Ba2SiGeO6 (Fm-3m)

This crystal was derived from SrSiO3 (Pm-3m) by replacing 50% of the Si by Ge in an ordered pattern, then replacing Sr by Ba.

How was it computed?
The geometry is from r2SCAN (our DFT code, 500 eV cutoff) under symmetry constraints. Single-point runs followed with the hybrid HSE06 (our DFT code). Values from PBEsol (our DFT code) follow a separate relaxation.

Computing times, on virtual CPUs of a shared AMD EPYC server
Method | k-points | One run
r2SCAN (our DFT code) | 6×6×6 | 22 s on 1 CPU
PBEsol (our DFT code) | 6×6×6 | 12 s on 1 CPU
r2SCAN (our DFT code, second run) | 6×6×6 | 11 s on 1 CPU
MS0 (VASP) | 6×6×6 | not given
HSE06 (our DFT code) | 4×4×4 | 37 s on 1 CPU
DD-r2SCANH (our DFT code) | 4×4×4 | 59 s on 1 CPU
RPA@r2SCAN (VASP) | n/a | not given
One run is the wall time to compute the 10-atom cell from scratch, at fixed geometry with those k-points, plus any analysis of its bands, orbitals and charges, which differs between methods. One run of DD-r2SCANH (our DFT code) leaves out the run for its permittivity. The RPA's time for a cell covers about twenty starts of its program, on the primitive cell and several k-meshes, which count as one run.

A machine-learned potential finds that this structure, once disturbed, distorts and gains at least 253 meV per atom.

Where are the atoms?
data_Ba2SiGeO6
_symmetry_space_group_name_H-M 'Fm-3m'
_symmetry_Int_Tables_number 225
_cell_length_a 7.703
_cell_length_b 7.703
_cell_length_c 7.703
_cell_angle_alpha 90
_cell_angle_beta 90
_cell_angle_gamma 90
loop_
_atom_site_label
_atom_site_fract_x
_atom_site_fract_y
_atom_site_fract_z
O1 0 0 0.2429
Ge1 0 0 0.5
Si1 0 0 0
Ba1 0.25 0.25 0.25

Si has 6 O at 1.87 Å; Ge has 6 O at 1.98 Å.

What does the calculation predict?
Property | r2SCAN | HSE06 | PBEsol
Band gap (eV) | 0.82 | 1.81 | 0.28
Formation energy (eV/atom) | −2.522 | n/a | −2.454
Volume per atom (Å³) | 11.43 | n/a | 11.32
Harmonic-mean electron mass (m_e) | 0.156 | n/a | n/a
Highest TO phonon at Γ (cm⁻¹) | 681 | n/a | 678

In r2SCAN the gap is direct; the valence edge is mainly O p; the conduction edge is mainly Ge s, Si s and O s. The hybrid DD-r2SCANH in our DFT code disagrees on the band gap, giving 2.57 eV.

What is known of its stability?
At 0 K, r2SCAN finds it unstable, with imaginary vibration at the zone centre (down to 186i cm⁻¹). The RPA's numerical error is about 5 meV per atom in a crystal with a clear gap and 15 in one without, or at times three times that, so it doesn't resolve smaller differences. In RPA@r2SCAN (VASP), at the r2SCAN geometry, this crystal's formation energy from the elements is −2.593 eV/atom.